Relaxed structures: Si8C7Ge

In Si8C7Ge, one C atom in 14 (site 1 of 4) was replaced by B or N. All runs used one cell of 32 atoms, in which the atoms and the lattice relaxed.

Si8C7Ge (Amm2), relaxed in r2SCAN (VASP):
{"group": "Amm2", "cell": {"a": 6.388, "b": 6.376, "c": 8.984}, "sites": [["C", "2a", 0, 0, 0.4986], ["C", "2b", 0.5, 0, 0.0004], ["C", "2b", 0.5, 0, 0.5005], ["C", "8f", 0.261, 0.2495, 0.2504], ["Ge", "2a", 0, 0, 0.0002], ["Si", "4c", 0.2522, 0, 0.6243], ["Si", "4c", 0.2833, 0, 0.1373], ["Si", "4d", 0, 0.2224, 0.3577], ["Si", "4e", 0.5, 0.2456, 0.88]]}

Si8C7Ge (Amm2), relaxed in PBEsol (VASP):
{"group": "Amm2", "cell": {"a": 6.389, "b": 6.372, "c": 8.98}, "sites": [["C", "2a", 0, 0, 0.4991], ["C", "2b", 0.5, 0, 0.0001], ["C", "2b", 0.5, 0, 0.5004], ["C", "8f", 0.2612, 0.2499, 0.7505], ["Ge", "2a", 0, 0, 0.0004], ["Si", "4c", 0.2519, 0, 0.6243], ["Si", "4c", 0.2843, 0, 0.138], ["Si", "4d", 0, 0.2214, 0.3566], ["Si", "4e", 0.5, 0.2455, 0.8802]]}

Si8C7Ge (Amm2), relaxed in BEEF-vdW (VASP):
{"group": "Amm2", "cell": {"a": 6.418, "b": 6.406, "c": 9.025}, "sites": [["C", "2a", 0, 0, 0.4988], ["C", "2b", 0.5, 0, 0.0002], ["C", "2b", 0.5, 0, 0.5005], ["C", "8f", 0.2614, 0.2496, 0.2505], ["Ge", "2a", 0, 0, 0.0002], ["Si", "4c", 0.2522, 0, 0.6242], ["Si", "4c", 0.284, 0, 0.1377], ["Si", "4d", 0, 0.2216, 0.3572], ["Si", "4e", 0.5, 0.2457, 0.88]]}

B substituting for C (site 1 of 4) in Si8C7Ge (Amm2), 1 in 14, relaxed in r2SCAN (VASP):
32
Lattice="-0.0002 -6.3816 0.0138 6.3947 0.0002 0.0002 0.0003 -0.0196 9.067" pbc="T T T"
Ge 6.387 -6.366 0.022
Si 1.621 -3.191 1.125
Si 4.789 -3.173 1.102
Si 1.822 -6.376 1.275
Si 4.551 -0.03 1.257
C 1.689 -4.79 2.288
B 4.763 -4.765 2.283
C 1.669 -1.594 2.274
C 4.721 -1.6 2.271
Si 6.385 -1.427 3.226
Si 0.051 -5.015 3.251
Si 3.197 -4.776 3.48
Si 3.198 -1.634 3.458
Ge 6.386 -3.208 4.54
C 3.172 -3.194 4.565
C 0.025 -0.032 4.559
C 3.188 -0.024 4.561
Si 1.621 -0.029 5.674
Si 4.779 -0.015 5.66
Si 1.799 -3.204 5.804
Si 4.568 -3.203 5.79
C 1.666 -4.801 6.817
C 4.725 -4.795 6.814
C 1.659 -1.608 6.808
C 4.725 -1.61 6.807
Si 0.001 -4.612 7.779
Si 0.002 -1.778 7.76
Si 3.195 -4.824 7.99
Si 3.183 -1.595 7.968
C 0.014 -3.176 9.037
C 3.183 -0.033 9.039
C 3.189 -3.193 9.053

B substituting for C (site 1 of 4) in Si8C7Ge (Amm2), 1 in 14, relaxed in PBEsol (VASP):
32
Lattice="0.0007 -6.3784 0.0139 6.3906 -0.0007 -0.0004 -0.0005 -0.0198 9.0654" pbc="T T T"
Ge 6.382 -6.363 0.025
Si 1.619 -3.191 1.125
Si 4.789 -3.17 1.1
Si 1.829 -6.372 1.281
Si 4.538 -0.029 1.265
C 1.693 -4.783 2.288
B 4.759 -4.759 2.283
C 1.67 -1.597 2.273
C 4.716 -1.605 2.27
Si 0.054 -5.024 3.242
Si 6.38 -1.42 3.216
Si 3.196 -4.772 3.482
Si 3.196 -1.635 3.458
Ge 6.38 -3.21 4.535
C 3.167 -3.193 4.562
C 0.025 -0.035 4.562
C 3.186 -0.024 4.559
Si 1.619 -0.03 5.673
Si 4.778 -0.016 5.657
Si 1.801 -3.203 5.81
Si 4.558 -3.202 5.795
C 1.666 -4.804 6.816
C 4.721 -4.797 6.813
C 1.659 -1.604 6.807
C 4.72 -1.606 6.805
Si 0.001 -4.603 7.771
Si 0.002 -1.78 7.75
Si 3.194 -4.824 7.99
Si 3.181 -1.594 7.966
C 0.015 -3.173 9.038
C 3.18 -0.034 9.033
C 3.187 -3.193 9.05

B substituting for C (site 1 of 4) in Si8C7Ge (Amm2), 1 in 14, relaxed in BEEF-vdW (VASP):
32
Lattice="0.0012 -6.4128 0.0131 6.4207 -0.0012 -0.0003 -0.0004 -0.0185 9.1097" pbc="T T T"
Ge 6.414 -6.4 0.02
Si 1.629 -3.207 1.129
Si 4.809 -3.191 1.108
Si 1.838 -6.407 1.286
Si 4.562 -0.03 1.27
C 1.699 -4.812 2.298
B 4.779 -4.789 2.292
C 1.679 -1.602 2.284
C 4.738 -1.61 2.28
Si 6.41 -1.428 3.236
Si 0.051 -5.047 3.259
Si 3.213 -4.799 3.497
Si 3.211 -1.641 3.475
C 3.185 -3.209 4.585
Ge 6.412 -3.226 4.556
C 0.025 -0.031 4.583
C 3.2 -0.024 4.583
Si 1.627 -0.029 5.7
Si 4.798 -0.015 5.686
Si 1.81 -3.22 5.834
Si 4.584 -3.218 5.82
C 1.675 -4.825 6.848
C 4.743 -4.819 6.845
C 1.667 -1.615 6.84
C 4.742 -1.617 6.838
Si 0.001 -4.627 7.812
Si 0.002 -1.791 7.793
Si 3.209 -4.846 8.026
Si 3.196 -1.604 8.004
C 0.014 -3.191 9.081
C 3.202 -3.209 9.095
C 3.196 -0.033 9.077

N substituting for C (site 1 of 4) in Si8C7Ge (Amm2), 1 in 14, relaxed in r2SCAN (VASP):
32
Lattice="0.0009 -6.3652 0.008 6.3878 -0.0009 0 0 -0.0113 8.9321" pbc="T T T"
C 3.207 -6.354 0.016
Ge 0.01 -6.347 0.013
C 3.198 -3.191 0.02
C 6.381 -3.192 0.021
Si 1.612 -3.183 1.126
Si 4.775 -3.146 1.1
Si 1.821 -0.009 1.231
Si 4.584 -0.012 1.228
C 1.682 -4.78 2.237
N 4.691 -4.796 2.248
C 1.673 -1.593 2.239
C 4.717 -1.592 2.247
Si 0.022 -4.976 3.194
Si 0.007 -1.402 3.182
Si 3.167 -4.758 3.412
Si 3.191 -1.625 3.394
Ge 6.374 -3.187 4.446
C 3.204 -6.368 4.471
C 6.38 -6.368 4.469
C 3.205 -3.197 4.457
Si 1.61 -6.366 5.592
Si 4.779 -0.008 5.588
Si 1.806 -3.201 5.686
Si 4.579 -3.193 5.702
C 1.67 -4.779 6.71
C 4.719 -4.781 6.709
C 1.666 -1.606 6.706
C 4.718 -1.603 6.706
Si 6.386 -4.596 7.652
Si 6.377 -1.786 7.665
Si 3.196 -4.811 7.859
Si 3.202 -1.573 7.861

N substituting for C (site 1 of 4) in Si8C7Ge (Amm2), 1 in 14, relaxed in PBEsol (VASP):
32
Lattice="0.0004 -6.3675 0.0076 6.389 -0.0004 0 -0.0001 -0.0108 8.9211" pbc="T T T"
C 3.208 -6.356 0.013
Ge 0.011 -6.349 0.014
C 3.198 -3.193 0.019
C 6.382 -3.194 0.022
Si 1.609 -3.184 1.122
Si 4.777 -3.15 1.099
Si 1.827 -0.01 1.234
Si 4.581 -0.012 1.231
C 1.681 -4.778 2.233
N 4.692 -4.793 2.245
C 1.674 -1.598 2.237
C 4.717 -1.596 2.245
Si 0.017 -4.976 3.182
Si 0.007 -1.399 3.171
Si 3.167 -4.759 3.41
Si 3.191 -1.626 3.392
C 3.207 -3.197 4.449
Ge 6.376 -3.185 4.445
C 3.204 -6.37 4.464
C 6.38 -6.368 4.461
Si 1.607 -6.368 5.581
Si 4.781 -0.008 5.579
Si 1.814 -3.202 5.684
Si 4.574 -3.194 5.701
C 1.671 -4.784 6.701
C 4.718 -4.786 6.701
C 1.666 -1.603 6.698
C 4.718 -1.599 6.698
Si 6.387 -4.592 7.635
Si 6.378 -1.791 7.651
Si 3.196 -4.813 7.851
Si 3.202 -1.573 7.855

N substituting for C (site 1 of 4) in Si8C7Ge (Amm2), 1 in 14, relaxed in BEEF-vdW (VASP):
32
Lattice="0.0004 -6.394 0.0092 6.4214 -0.0004 -0.0002 -0.0003 -0.013 8.9697" pbc="T T T"
Ge 0.01 -6.375 0.013
C 3.223 -6.383 0.014
C 3.214 -3.205 0.02
C 6.414 -3.205 0.025
Si 1.62 -3.198 1.134
Si 4.8 -3.156 1.105
Si 1.836 -0.009 1.239
Si 4.602 -0.013 1.236
C 1.694 -4.801 2.247
C 1.684 -1.601 2.25
N 4.709 -4.818 2.258
C 4.739 -1.599 2.258
Si 0.025 -5.01 3.202
Si 0.006 -1.4 3.189
Si 3.18 -4.782 3.427
Si 3.208 -1.632 3.408
C 3.22 -6.398 4.493
C 6.415 -6.399 4.495
C 3.221 -3.212 4.476
Ge 6.407 -3.202 4.462
Si 1.619 -6.396 5.62
Si 4.804 -0.01 5.613
Si 1.819 -3.218 5.714
Si 4.599 -3.209 5.729
C 1.68 -4.802 6.74
C 4.741 -4.804 6.739
C 1.677 -1.614 6.735
C 4.74 -1.611 6.734
Si 6.419 -4.609 7.679
Si 6.41 -1.803 7.691
Si 3.212 -4.834 7.893
Si 3.22 -1.581 7.893
